Relaxed structures: HfNbNiSi2

One point defect at a time was put into HfNbNiSi2: Hf vacancy; Hf interstitial. The perfect cell has 30 atoms. Its lattice was held, and the atoms relaxed.

A neutral Hf vacancy in HfNbNiSi2 (C2/m), 30-atom cell, relaxed in r2SCAN:
29
Lattice="-4.7463 -5.7293 0.0043 -4.7463 5.7293 0.0043 4.4055 0 -8.1673" pbc="T T T"
Si 0.736 -3.828 -7.579
Si 0.767 0 -7.633
Si 0.736 3.828 -7.579
Ni 1.71 -1.902 -6.955
Ni 1.71 1.902 -6.955
Ni -3.099 0 -6.924
Hf -1.078 -1.892 -6.692
Hf -1.078 1.892 -6.692
Si -1.757 -3.955 -5.104
Si -1.757 3.955 -5.104
Si -1.841 0 -4.996
Nb -3.843 -1.924 -4.876
Nb 0.826 0 -4.9
Nb -3.843 1.924 -4.876
Nb -1.215 -1.928 -3.265
Nb -5.915 0 -3.252
Nb -1.215 1.928 -3.265
Si -3.252 -3.852 -3.167
Si -3.252 3.852 -3.167
Si -3.285 0 -3.136
Hf -4.025 -1.935 -1.447
Hf 0.722 0 -1.411
Hf -4.025 1.935 -1.447
Ni -6.783 -1.923 -1.231
Ni -2.041 0 -1.243
Ni -6.783 1.923 -1.231
Si -5.88 -3.842 -0.516
Si -5.865 0 -0.531
Si -5.88 3.842 -0.516

A neutral Hf vacancy in HfNbNiSi2 (C2/m), 30-atom cell, relaxed in PBEsol:
29
Lattice="-4.7251 -5.7086 0.0005 -4.7251 5.7086 0.0005 4.3794 0 -8.1279" pbc="T T T"
Si 0.769 0 -7.603
Si 0.727 -3.815 -7.547
Si 0.727 3.815 -7.547
Ni 1.691 -1.898 -6.91
Ni -3.096 0 -6.879
Ni 1.691 1.898 -6.91
Hf -1.077 -1.885 -6.66
Hf -1.077 1.885 -6.66
Si -1.731 -3.954 -5.088
Si -1.731 3.954 -5.088
Si -1.819 0 -4.967
Nb -3.819 -1.919 -4.861
Nb 0.83 0 -4.884
Nb -3.819 1.919 -4.861
Si -3.249 -3.836 -3.163
Nb -1.215 -1.932 -3.25
Nb -5.903 0 -3.23
Nb -1.215 1.932 -3.25
Si -3.249 3.836 -3.163
Si -3.287 0 -3.13
Hf -4.013 -1.93 -1.445
Hf 0.711 0 -1.412
Hf -4.013 1.93 -1.445
Ni -2.032 0 -1.258
Ni -6.756 -1.916 -1.237
Ni -6.756 1.916 -1.237
Si -5.862 -3.83 -0.513
Si -5.846 0 -0.527
Si -5.862 3.83 -0.513

A neutral Hf interstitial in HfNbNiSi2 (C2/m), 30-atom cell, relaxed in r2SCAN:
31
Lattice="-4.7463 -5.7293 0.0043 -4.7463 5.7293 0.0043 4.4055 0 -8.1673" pbc="T T T"
Si 0.831 -3.819 -7.661
Si 0.829 0.121 -7.667
Si 0.496 3.889 -7.434
Ni 1.727 -1.847 -6.994
Ni -3.03 -0.018 -6.994
Ni 1.704 2.057 -7.017
Hf -1.107 -5.596 -6.736
Hf -1.102 1.906 -6.739
Hf -0.863 -1.841 -6.636
Si -1.904 -3.654 -5.121
Si -1.875 -0.022 -5.101
Si -1.848 3.869 -5.093
Nb 0.872 0.225 -5.019
Nb -3.86 1.824 -5.001
Nb -3.98 -1.832 -4.858
Si -3.681 3.902 -3.497
Hf -5.806 0.441 -3.382
Nb -1.044 1.564 -3.358
Nb -1.337 -1.854 -3.314
Si -3.249 -3.747 -3.172
Si -3.208 0.068 -3.16
Nb -6.242 -1.899 -2.584
Hf -3.891 2.107 -1.497
Hf -3.908 5.672 -1.499
Hf -3.84 -1.851 -1.38
Ni -1.982 0.071 -1.257
Ni -6.727 1.946 -1.268
Si -5.777 -3.768 -0.637
Si -5.773 0.059 -0.634
Si -5.846 3.874 -0.591
Ni -6.835 -1.847 -0.331

A neutral Hf interstitial in HfNbNiSi2 (C2/m), 30-atom cell, relaxed in PBEsol:
31
Lattice="-4.7251 -5.7086 0.0005 -4.7251 5.7086 0.0005 4.3794 0 -8.1279" pbc="T T T"
Si 0.826 -3.806 -7.627
Si 0.826 0.122 -7.632
Si 0.474 3.875 -7.393
Ni -3.026 -0.021 -6.963
Ni 1.687 2.053 -6.98
Ni 1.715 -1.84 -6.948
Hf -1.109 -5.568 -6.706
Hf -1.103 1.892 -6.709
Hf -0.86 -1.835 -6.607
Si -1.894 -3.635 -5.098
Si -1.865 -0.028 -5.08
Si -1.829 3.854 -5.067
Nb 0.861 0.226 -4.996
Nb -3.851 1.815 -4.984
Nb -3.96 -1.825 -4.842
Si -3.661 3.887 -3.485
Hf -5.793 0.439 -3.375
Nb -1.052 1.56 -3.352
Nb -1.333 -1.847 -3.296
Si -3.25 -3.73 -3.16
Si -3.21 0.064 -3.149
Nb -6.198 -1.894 -2.576
Hf -3.876 2.1 -1.497
Hf -3.892 5.649 -1.499
Hf -3.817 -1.843 -1.369
Ni -1.97 0.073 -1.266
Ni -6.698 1.938 -1.277
Si -5.749 -3.754 -0.642
Si -5.744 0.059 -0.639
Si -5.825 3.86 -0.595
Ni -6.811 -1.84 -0.335
